Relaxed structures: Ti2Rh3

Films of Ti2Rh3 with (001) faces were cut to different thicknesses. Each has the bulk's composition, and bare surfaces. The in-plane lattice was held at the bulk's, and all atoms relaxed.

Ti2Rh3 (I4/mmm), relaxed in PBEsol:
{"group": "I4/mmm", "cell": {"a": 3.105, "c": 14.927}, "sites": [["Rh", "2a", 0, 0, 0], ["Rh", "4e", 0, 0, 0.1883], ["Ti", "4e", 0, 0, 0.3929]]}

The (001) surface of Ti2Rh3 (I4/mmm), 7.5 Å film, relaxed in r2SCAN:
5
Lattice="3.1147 0 0 0 3.1147 0 0 0 18.6218" pbc="T T F"
Rh 1.557 1.557 6.503
Ti 0 0 7.715
Rh 1.557 1.557 9.311
Ti 0 0 10.907
Rh 1.557 1.557 12.118

The (001) surface of Ti2Rh3 (I4/mmm), 7.5 Å film, relaxed in PBEsol:
5
Lattice="3.105 0 0 0 3.105 0 0 0 18.6218" pbc="T T F"
Rh 1.552 1.552 6.527
Ti 0 0 7.729
Rh 1.552 1.552 9.311
Ti 0 0 10.893
Rh 1.552 1.552 12.095

The (001) surface of Ti2Rh3 (I4/mmm), 14.9 Å film, relaxed in r2SCAN:
10
Lattice="3.1147 0 0 0 3.1147 0 0 0 26.0853" pbc="T T F"
Rh 1.557 1.557 6.467
Ti 0 0 7.692
Rh 1.557 1.557 9.263
Ti 0 0 10.916
Rh 1.557 1.557 12.099
Rh 0 0 13.986
Ti 1.557 1.557 15.17
Rh 0 0 16.822
Ti 1.557 1.557 18.393
Rh 0 0 19.618

The (001) surface of Ti2Rh3 (I4/mmm), 14.9 Å film, relaxed in PBEsol:
10
Lattice="3.105 0 0 0 3.105 0 0 0 26.0853" pbc="T T F"
Rh 1.552 1.552 6.536
Ti 0 0 7.751
Rh 1.552 1.552 9.312
Ti 0 0 10.941
Rh 1.552 1.552 12.122
Rh 0 0 13.963
Ti 1.552 1.552 15.144
Rh 0 0 16.774
Ti 1.552 1.552 18.334
Rh 0 0 19.549

The (001) surface of Ti2Rh3 (I4/mmm), 22.4 Å film, relaxed in r2SCAN:
15
Lattice="3.1147 0 0 0 3.1147 0 0 0 33.5488" pbc="T T F"
Rh 1.557 1.557 6.421
Ti 0 0 7.644
Rh 1.557 1.557 9.217
Ti 0 0 10.865
Rh 1.557 1.557 12.05
Rh 0 0 13.939
Ti 1.557 1.557 15.151
Rh 0 0 16.774
Ti 1.557 1.557 18.397
Rh 0 0 19.61
Rh 1.557 1.557 21.499
Ti 0 0 22.684
Rh 1.557 1.557 24.332
Ti 0 0 25.905
Rh 1.557 1.557 27.127

The (001) surface of Ti2Rh3 (I4/mmm), 22.4 Å film, relaxed in PBEsol:
15
Lattice="3.105 0 0 0 3.105 0 0 0 33.5488" pbc="T T F"
Rh 1.552 1.552 6.536
Ti 0 0 7.75
Rh 1.552 1.552 9.312
Ti 0 0 10.938
Rh 1.552 1.552 12.12
Rh 0 0 13.963
Ti 1.552 1.552 15.17
Rh 0 0 16.774
Ti 1.552 1.552 18.379
Rh 0 0 19.586
Rh 1.552 1.552 21.429
Ti 0 0 22.61
Rh 1.552 1.552 24.237
Ti 0 0 25.799
Rh 1.552 1.552 27.013
